Computed properties of Cs2SrCaH6 (Fm-3m)

The starting structure is a calculated one from the Open Quantum Materials Database.

Structure relaxed by HSE06 in the program VASP. Relaxed separately: r2SCAN (VASP) and the machine-learned potential PET-MAD-S 1.6.

Computing times, on virtual CPUs of a shared Intel Xeon server
Method | k-points | One run
HSE06 (VASP) | 3×3×3 | 4.2 min on 2 CPUs
r2SCAN (VASP) | 5×5×5 | 2.5 min on 1 CPU
r2SCAN+D3(BJ) (VASP) | 5×5×5 | 2.8 min on 1 CPU
DD-RSH-CAM (VASP) | 3×3×3 | 3.2 min on 2 CPUs
HSE06+BSE (VASP) | 4×4×4 | 8.7 min on 16 CPUs
PET-MAD-S 1.6 | n/a | under 1 s on 1 CPU
One run is the wall time to compute the 10-atom cell from scratch, at fixed geometry with those k-points, plus any analysis of its bands, orbitals and charges, which differs between methods. One run of DD-RSH-CAM (VASP) leaves out the run for its permittivity. Semilocal runs correct the energies, forces and stresses of HSE06 (VASP) for a coarse k-mesh, and a single run's time leaves them out. The time of a method with +BSE in its name includes its semilocal bands and screening, but not the run whose gap it borrows.

The HSE06 k-mesh is coarse, which can put its gap about 0.05 eV off.

Property | HSE06 | r2SCAN | PET-MAD-S 1.6
Band gap (eV) | 4.09 | 3.44 | n/a
Formation energy (eV/atom) | −0.423 | −0.496 | −0.471
Volume per atom (Å³) | 21.26 | 21.17 | 21.16
Bulk modulus (GPa) | n/a | n/a | 21
Harmonic-mean electron mass (m_e) | n/a | 0.462 | n/a
Harmonic-mean hole mass (m_e) | n/a | 0.98 | n/a

In HSE06 the gap is direct. The hybrid DD-RSH-CAM in the program VASP disagrees on the band gap, giving 5.30 eV. Excitons were added by the Bethe-Salpeter equation (HSE06+BSE, in VASP), on PBEsol bands moved rigidly to the gap of HSE06. The equation's k-mesh and limited bands can put its refractive index 5% off, or 10% near the absorption edge. HSE06's gap is often 1 to 3 eV too narrow in a wide-gap crystal, and about 1 eV in a thin film, which puts the excitons too low by as much, and an index up to 15% too high. In HSE06+BSE, the mean refractive index at 589 nm is 2.11.

At 0 K, HSE06 finds no imaginary vibration at the zone centre.

The crystal is cubic (Fm-3m). Its primitive cell in JSON:
{"lattice_angstrom": [[0.0, 4.737, 4.737], [4.737, 0.0, 4.737], [4.737, 4.737, 0.0]], "species": ["H", "H", "H", "H", "H", "H", "Ca", "Sr", "Cs", "Cs"], "fractional": [[0.7422, 0.2578, 0.2578], [0.2578, 0.7422, 0.7422], [0.2578, 0.7422, 0.2578], [0.7422, 0.2578, 0.7422], [0.2578, 0.2578, 0.7422], [0.7422, 0.7422, 0.2578], [0.5, 0.5, 0.5], [0.0, 0.0, 0.0], [0.25, 0.25, 0.25], [0.75, 0.75, 0.75]]}

Sr has 6 H at 2.44 Å; Ca has 6 H at 2.29 Å.